Ge6TeS2Se3 (Cm)

This crystal was modelled from Pb2SSe (Cm; itself made from PbS by substitution) by replacing 33.3% of the S by Te in an ordered pattern, then replacing Pb by Ge.

Structure relaxed by PBE in the program VASP. Also run on that structure: the hybrid HSE06@PBE (GPAW). Relaxed separately: the machine-learned potential PET-OMAD-S.

Computing times, on virtual CPUs of a shared server
Method | k-points | One run
PBE (VASP) | 9×9×4 | not given
HSE06@PBE (GPAW) | 5×5×2 | 12 min on 4 CPUs
PET-OMAD-S | n/a | under 1 s on 1 CPU
One run is the wall time to compute the 12-atom cell from scratch, at fixed geometry with those k-points, plus any analysis of its bands, orbitals and charges, which differs between methods.

The HSE06@PBE k-mesh misses a band edge, which was reached by a step of 0.32 eV along the PBE bands. Spin-orbit coupling is left out of the properties listed below, though the crystal holds Te. The formation energy's elemental references include the S8 molecule.

The crystal is monoclinic (Cm). Its primitive cell in extended XYZ format, in Å:
12
Lattice="0 -3.8163 0 -8.8766 1.9082 0.5673 4.6857 0 -9.4594" pbc="T T T"
Te -1.328 0 -9.059
S -4.406 -1.908 -6.313
S -3.018 0 -3.418
Se -1.866 -1.908 -0.295
Se 0.072 -1.908 -6.05
Se 1.447 0 -3.16
Ge 1.015 0 -7.578
Ge 4.585 0 -9.348
Ge 2.278 -1.908 -4.724
Ge -2.802 0 -5.903
Ge -5.123 -1.908 -1.373
Ge -1.45 -1.908 -2.939

At 0 K, PET-OMAD-S finds no imaginary vibration in a supercell of 24 atoms.

Method | Band gap (eV) | Formation energy (eV/atom) | Volume per atom (Å³) | Bulk modulus (GPa)
PBE | 0.09 | −0.166 | 25.86 | n/a
HSE06@PBE | 0.26 | n/a | n/a | n/a
PET-OMAD-S | n/a | −0.167 | 23.28 | 31